Relaxed structures: TiV3O8

In TiV3O8, one V atom in 9 (site 2 of 2) was replaced by Fe or Bi. All runs used one cell of 36 atoms, in which the atoms and the lattice relaxed.

Bi substituting for V (site 2 of 2) in TiV3O8 (C2/m), 1 in 9, spin-polarized, relaxed in PBEsol:
36
Lattice="-4.5406 2.9191 -4.5417 4.6991 2.9426 -4.6358 0.056 -5.8512 -4.5819" pbc="T T T"
O 1.536 -0.005 -10.568
O -0.849 -1.156 -10.162
O -0.812 1.628 -10.052
Ti 0.243 0.147 -9.264
V 0.051 2.936 -9
O -3.605 -1.458 -8.234
O 1.099 -1.136 -8.169
O 1.078 1.599 -8.238
O 1.017 4.389 -8.242
O 3.23 -2.859 -7.88
O -1.349 -0.096 -7.768
O 3.403 0.053 -7.829
O -1.501 -2.925 -7.654
O -1.209 2.905 -7.677
V 2.509 -1.383 -6.973
V -2.257 -1.313 -6.893
V 2.472 1.324 -6.866
V -2.294 1.393 -6.786
O 1.423 -2.895 -6.082
O 1.715 2.935 -6.105
O 1.563 0.106 -5.991
O -3.189 -0.042 -5.93
O -3.015 2.869 -5.879
O -0.885 1.146 -5.591
O -0.803 -4.379 -5.518
O -0.863 -1.589 -5.521
O 3.82 1.468 -5.526
V 0.164 -2.925 -4.759
Bi 0.079 2.931 -4.589
Ti -0.028 -0.136 -4.495
O 1.026 -1.618 -3.707
O 1.064 1.166 -3.597
O -1.322 0.015 -3.192
V -2.27 1.46 -2.271
V 2.35 1.471 -2.318
Ti 0 0 0
